Crystal record: BaSrCuO3 (C2/m)

The starting structure is that of Sr2CuO3 (Immm), with 1/2 of the Sr replaced by Ba in one ordered arrangement.

Method
We optimised the atoms and lattice with plane-wave PBE in VASP, keeping the symmetry. For comparison we relaxed it with the machine-learned potential MACE-MPA-0.

Computing times, on virtual CPUs of a shared server
Method | k-points | One run
PBE (VASP) | 7×7×3 | 5.6 min on 4 CPUs
MACE-MPA-0 | n/a | under 1 s on 1 CPU
One run is the wall time to compute the 12-atom cell from scratch, at fixed geometry with those k-points, plus any analysis of its bands, orbitals and charges, which differs between methods.

Structure
The crystal is monoclinic (C2/m). Its primitive cell in POSCAR format:
BaSrCuO3
1.0
0 -3.6969 0
-6.8152 1.8484 0.0198
2.4315 0 -7.7849
O Cu Sr Ba
6 2 2 2
Direct
0.001 0.002 0.2509
0.1486 0.2972 0.086
0.8514 0.7028 0.914
0.999 0.998 0.7491
0.1527 0.3054 0.565
0.8473 0.6946 0.435
0 0 0
0 0 0.5
0.3556 0.7112 0.6741
0.6444 0.2888 0.3259
0.3526 0.7052 0.1795
0.6474 0.2948 0.8205

Ba has 7 O at 2.65 to 2.84 Å; Sr has 7 O at 2.62 to 2.70 Å; Cu has 4 O at 1.93 to 2.04 Å.

Properties
Method | Formation energy (eV/atom) | Volume per atom (Å³) | Bulk modulus (GPa) | Highest TO phonon at Γ (cm⁻¹)
PBE | −2.005 | 16.33 | 87 | 483
MACE-MPA-0 | −2.129 | 16.22 | 88 | 481

It has no band gap in PBE.

Stability
At 0 K, PBE finds no imaginary vibration at the zone centre.